Relaxed structures: Cd4ZnSe3STe

The Se and S atoms of Cd4ZnSe3STe were arranged in different patterns on the sites that they share. All patterns used one cell of 20 atoms with 8 of these sites, and the atoms and the lattice relaxed.

Cd4ZnSe3STe (C2), Imm2 order with 40% unlike pairs, relaxed in HSE06 (VASP):
{"group": "C2", "cell": {"a": 6.075, "b": 30.489, "c": 4.287, "beta": 134.87}, "sites": [["Cd", "2a", 0, 0.1957, 0], ["Cd", "2a", 0, 0.5931, 0], ["Cd", "2a", 0, 0.813, 0], ["Cd", "2a", 0, 0.9909, 0], ["S", "2b", 0, 0.4447, 0.5], ["Se", "2b", 0, 0.0422, 0.5], ["Se", "2b", 0, 0.6446, 0.5], ["Se", "2b", 0, 0.8646, 0.5], ["Te", "2b", 0, 0.2546, 0.5], ["Zn", "2a", 0, 0.4068, 0]]}

Cd4ZnSe3STe (started in C2), Imm2 order with 40% unlike pairs, relaxed in PBEsol (VASP) (doubtful: it relaxed to a cell whose proportions differ from the given one's by over 8%):
{"group": "Imm2", "cell": {"a": 4.249, "b": 4.27, "c": 30.12}, "sites": [["Cd", "2a", 0, 0, 0.0095], ["Cd", "2a", 0, 0, 0.1867], ["Cd", "2a", 0, 0, 0.4071], ["Cd", "2a", 0, 0, 0.8042], ["S", "2b", 0, 0.5, 0.0557], ["Se", "2b", 0, 0.5, 0.4581], ["Se", "2b", 0, 0.5, 0.635], ["Se", "2b", 0, 0.5, 0.8554], ["Te", "2b", 0, 0.5, 0.2452], ["Zn", "2a", 0, 0, 0.593]]}

Cd4ZnSe3STe (C2), Imm2 order with 40% unlike pairs, relaxed in r2SCAN (VASP):
{"group": "C2", "cell": {"a": 6.071, "b": 30.353, "c": 4.283, "beta": 134.84}, "sites": [["Cd", "2a", 0, 0.0097, 0], ["Cd", "2a", 0, 0.1865, 0], ["Cd", "2a", 0, 0.4072, 0], ["Cd", "2a", 0, 0.8042, 0], ["S", "2b", 0, 0.5558, 0.5], ["Se", "2b", 0, 0.1347, 0.5], ["Se", "2b", 0, 0.3555, 0.5], ["Se", "2b", 0, 0.9582, 0.5], ["Te", "2b", 0, 0.7451, 0.5], ["Zn", "2a", 0, 0.5931, 0]]}

Cd4ZnSe3STe (C2), C2 order with 50% unlike pairs, relaxed in PBEsol (VASP) (doubtful: it relaxed to a cell whose proportions differ from the given one's by over 8%):
{"group": "C2", "cell": {"a": 6.024, "b": 30.147, "c": 6.025, "beta": 90.15}, "sites": [["Cd", "4c", 0.2415, 0.7543, 0.7595], ["Cd", "4c", 0.2428, 0.4368, 0.2545], ["Cd", "4c", 0.2431, 0.6568, 0.2459], ["Cd", "4c", 0.2461, 0.0541, 0.2498], ["S", "2a", 0, 0.7051, 0], ["S", "2b", 0, 0.3879, 0.5], ["Se", "2a", 0, 0.1061, 0], ["Se", "2a", 0, 0.3059, 0], ["Se", "2a", 0, 0.8875, 0], ["Se", "2b", 0, 0.2062, 0.5], ["Se", "2b", 0, 0.6051, 0.5], ["Se", "2b", 0, 0.8056, 0.5], ["Te", "2a", 0, 0.496, 0], ["Te", "2b", 0, 0.9951, 0.5], ["Zn", "4c", 0.2409, 0.3478, 0.74]]}

Cd4ZnSe3STe (C2), C2 order with 50% unlike pairs, relaxed in r2SCAN (VASP):
{"group": "C2", "cell": {"a": 6.069, "b": 30.401, "c": 6.072, "beta": 90.15}, "sites": [["Cd", "4c", 0.2418, 0.2545, 0.2591], ["Cd", "4c", 0.243, 0.9365, 0.7546], ["Cd", "4c", 0.2432, 0.1569, 0.7457], ["Cd", "4c", 0.2464, 0.5541, 0.7498], ["S", "2a", 0, 0.8875, 0], ["S", "2b", 0, 0.2054, 0.5], ["Se", "2a", 0, 0.1053, 0], ["Se", "2a", 0, 0.3058, 0], ["Se", "2a", 0, 0.7063, 0], ["Se", "2b", 0, 0.3873, 0.5], ["Se", "2b", 0, 0.6062, 0.5], ["Se", "2b", 0, 0.806, 0.5], ["Te", "2a", 0, 0.495, 0], ["Te", "2b", 0, 0.9959, 0.5], ["Zn", "4c", 0.2411, 0.8477, 0.2403]]}

Cd4ZnSe3STe (C2), C2 order with 40% unlike pairs, relaxed in HSE06 (VASP):
{"group": "C2", "cell": {"a": 6.075, "b": 30.503, "c": 6.071, "beta": 90.02}, "sites": [["Cd", "4c", 0.2455, 0.936, 0.7595], ["Cd", "4c", 0.2461, 0.7581, 0.7418], ["Cd", "4c", 0.2487, 0.1558, 0.7542], ["Cd", "4c", 0.2488, 0.5532, 0.7454], ["S", "2a", 0, 0.8866, 0], ["S", "2b", 0, 0.807, 0.5], ["Se", "2a", 0, 0.1038, 0], ["Se", "2a", 0, 0.3069, 0], ["Se", "2a", 0, 0.7075, 0], ["Se", "2b", 0, 0.2065, 0.5], ["Se", "2b", 0, 0.3872, 0.5], ["Se", "2b", 0, 0.6054, 0.5], ["Te", "2a", 0, 0.4952, 0], ["Te", "2b", 0, 0.994, 0.5], ["Zn", "4c", 0.2354, 0.8469, 0.2505]]}

Cd4ZnSe3STe (C2), C2 order with 40% unlike pairs, relaxed in PBEsol (VASP) (doubtful: it relaxed to a cell whose proportions differ from the given one's by over 8%):
{"group": "C2", "cell": {"a": 6.025, "b": 30.133, "c": 6.02, "beta": 90.01}, "sites": [["Cd", "4c", 0.2455, 0.9356, 0.7606], ["Cd", "4c", 0.2461, 0.7585, 0.741], ["Cd", "4c", 0.2483, 0.156, 0.7554], ["Cd", "4c", 0.2486, 0.5531, 0.744], ["S", "2a", 0, 0.8862, 0], ["S", "2b", 0, 0.8075, 0.5], ["Se", "2a", 0, 0.1035, 0], ["Se", "2a", 0, 0.3073, 0], ["Se", "2a", 0, 0.7079, 0], ["Se", "2b", 0, 0.2066, 0.5], ["Se", "2b", 0, 0.3868, 0.5], ["Se", "2b", 0, 0.6056, 0.5], ["Te", "2a", 0, 0.4951, 0], ["Te", "2b", 0, 0.9936, 0.5], ["Zn", "4c", 0.2347, 0.8469, 0.2505]]}

Cd4ZnSe3STe (C2), C2 order with 40% unlike pairs, relaxed in r2SCAN (VASP):
{"group": "C2", "cell": {"a": 6.07, "b": 30.37, "c": 6.071, "beta": 90.01}, "sites": [["Cd", "4c", 0.2454, 0.4354, 0.2602], ["Cd", "4c", 0.2459, 0.2586, 0.2412], ["Cd", "4c", 0.2483, 0.6561, 0.2552], ["Cd", "4c", 0.2485, 0.0531, 0.2443], ["S", "2a", 0, 0.3077, 0], ["S", "2b", 0, 0.3858, 0.5], ["Se", "2a", 0, 0.1057, 0], ["Se", "2a", 0, 0.7067, 0], ["Se", "2a", 0, 0.8866, 0], ["Se", "2b", 0, 0.2079, 0.5], ["Se", "2b", 0, 0.6036, 0.5], ["Se", "2b", 0, 0.8073, 0.5], ["Te", "2a", 0, 0.4936, 0], ["Te", "2b", 0, 0.995, 0.5], ["Zn", "4c", 0.2355, 0.3468, 0.7504]]}

Cd4ZnSe3STe (C2), Imm2 order with 20% unlike pairs, relaxed in HSE06 (VASP):
{"group": "C2", "cell": {"a": 6.075, "b": 30.529, "c": 4.296, "beta": 134.99}, "sites": [["Cd", "2a", 0, 0.003, 0], ["Cd", "2a", 0, 0.1911, 0], ["Cd", "2a", 0, 0.401, 0], ["Cd", "2a", 0, 0.808, 0], ["S", "2b", 0, 0.8546, 0.5], ["Se", "2b", 0, 0.0543, 0.5], ["Se", "2b", 0, 0.452, 0.5], ["Se", "2b", 0, 0.6396, 0.5], ["Te", "2b", 0, 0.2495, 0.5], ["Zn", "2a", 0, 0.5969, 0]]}

Cd4ZnSe3STe (started in C2), Imm2 order with 20% unlike pairs, relaxed in PBEsol (VASP) (doubtful: it relaxed to a cell whose proportions differ from the given one's by over 8%):
{"group": "Imm2", "cell": {"a": 4.261, "b": 4.261, "c": 30.159}, "sites": [["Cd", "2b", 0, 0.5, 0.1918], ["Cd", "2b", 0, 0.5, 0.5991], ["Cd", "2b", 0, 0.5, 0.8091], ["Cd", "2b", 0, 0.5, 0.9969], ["S", "2a", 0, 0, 0.6454], ["Se", "2a", 0, 0, 0.048], ["Se", "2a", 0, 0, 0.4454], ["Se", "2a", 0, 0, 0.8607], ["Te", "2a", 0, 0, 0.2505], ["Zn", "2b", 0, 0.5, 0.4031]]}

Cd4ZnSe3STe (C2), Imm2 order with 20% unlike pairs, relaxed in r2SCAN (VASP):
{"group": "C2", "cell": {"a": 6.071, "b": 30.397, "c": 4.294, "beta": 134.98}, "sites": [["Cd", "2a", 0, 0.1919, 0], ["Cd", "2a", 0, 0.5989, 0], ["Cd", "2a", 0, 0.8093, 0], ["Cd", "2a", 0, 0.9967, 0], ["S", "2b", 0, 0.1452, 0.5], ["Se", "2b", 0, 0.361, 0.5], ["Se", "2b", 0, 0.5478, 0.5], ["Se", "2b", 0, 0.9453, 0.5], ["Te", "2b", 0, 0.7506, 0.5], ["Zn", "2a", 0, 0.4032, 0]]}
